Crystal record: CdPbZn2Se2S2 (P1)

CdPbZn2Se2S2 was derived from CdHgZn2S4 (Pm; itself made from CdS by substitution) by replacing Hg by Pb, then making a 2 + 2 superlattice of S and Se (010) planes (on the ordered crystal's own axes).

PBE: plane-wave DFT (VASP), gave the structure
HSE06@PBE: hybrid DFT (GPAW), at the PBE geometry
SevenNet-0+D3(BJ): machine-learned potential, relaxed for itself

Computing times, on virtual CPUs of a shared server
Method | k-points | One run
PBE (VASP) | 4×4×3 | not given
SCAN (GPAW) | 4×4×3 | 65 min on 8 CPUs
HSE06@PBE (GPAW) | 2×2×2 | 3.8 min on 4 CPUs
SevenNet-0+D3(BJ) | n/a | under 1 s on 1 CPU
One run is the wall time to compute the 16-atom cell from scratch, at fixed geometry with those k-points, plus any analysis of its bands, orbitals and charges, which differs between methods.

Spin-orbit coupling is left out of the properties listed below, though the crystal holds Pb. The formation energy's elemental references include the S8 molecule.

The crystal is triclinic (P1). Its primitive cell in fractional coordinates:
a, b, c = 6.707, 7.665, 8.205 Å; α, β, γ = 84.96°, 88.23°, 92.86°
Se 0.8503 0.2134 0.7816
Se 0.3573 0.3097 0.5047
Se 0.8947 0.6342 0.4597
Se 0.42 0.8471 0.7508
S 0.8491 0.2015 0.2779
S 0.3548 0.3099 0.0167
S 0.8868 0.6159 0.989
S 0.4284 0.8512 0.2395
Zn 0.4855 0.1843 0.7739
Zn 0.5021 0.1661 0.2552
Zn 0.9972 0.3329 0.029
Zn 0.985 0.3262 0.5055
Cd 0.5067 0.6351 0.0114
Cd 0.4959 0.6517 0.4953
Pb 0.9845 0.8477 0.7215
Pb 0.0177 0.8732 0.1885

At 0 K, SevenNet-0+D3(BJ) finds a vibration that is very soft or unstable.

Method | Band gap (eV) | Formation energy (eV/atom) | Volume per atom (Å³) | Bulk modulus (GPa)
PBE | 0.62 | −0.569 | 26.21 | n/a
HSE06@PBE | 1.29 | n/a | n/a | n/a
SevenNet-0+D3(BJ) | n/a | −0.603 | 24.31 | 34

In PBE the gap is indirect; the valence edge is mainly Se p and S p.